Tetragonal ZrV3O8 from first principles

This crystal was built from HfTi3O8 (P-4m2; itself made from TiO2 by substitution) by replacing Hf by Zr, then replacing Ti by V.

How was it computed?
We optimised the atoms and lattice with plane-wave PBE in VASP, keeping the symmetry. We then ran r2SCAN (VASP) on the result. For comparison we relaxed it with the machine-learned potential PET-OMat-S.

Computing times, on virtual CPUs of a shared server
Method | k-points | One run
PBE (VASP) | 8×8×3 | 6.1 min on 2 CPUs
r2SCAN (VASP) | 8×8×3 | 7.2 min on 4 CPUs
PET-OMat-S | n/a | under 1 s on 1 CPU
One run is the wall time to compute the 12-atom cell from scratch, at fixed geometry with those k-points, plus any analysis of its bands, orbitals and charges, which differs between methods.

A machine-learned potential finds that this structure, once disturbed, distorts and gains at least 14 meV per atom. The density of states is a broadened average over interpolated bands, and can be 20% or more from the value at the Fermi level itself. PBE often misses the gap of magnetic compounds like this one. The spins were started parallel, and another order may lie lower.

Where are the atoms?
Tetragonal, P-4m2 (No. 115), with a = 3.824 Å, c = 9.781 Å
O 2g (0, 1/2, 0.462), 2e (0, 0, 0.229), 2g (0, 1/2, 0.065), 2f (1/2, 1/2, 0.304)
V 2g (0, 1/2, 0.268), 1c (1/2, 1/2, 1/2)
Zr 1a (0, 0, 0)

What does the calculation predict?
Method | Formation energy (eV/atom) | Spin moment per atom (μB) | Volume per atom (Å³) | Density of states within 0.4 eV of E_F (states/eV per atom)
PBE | −2.579 | 0.25 | 11.92 | 0.53
PET-OMat-S | n/a | n/a | 12.26 | n/a
r2SCAN | n/a | 0.25 | n/a | 0.45

It has no band gap in PBE, and the states at the Fermi level are mainly V d.

What is known of its stability?
At 0 K, PET-OMat-S finds it unstable, with imaginary vibration at the zone centre (down to 278i cm⁻¹).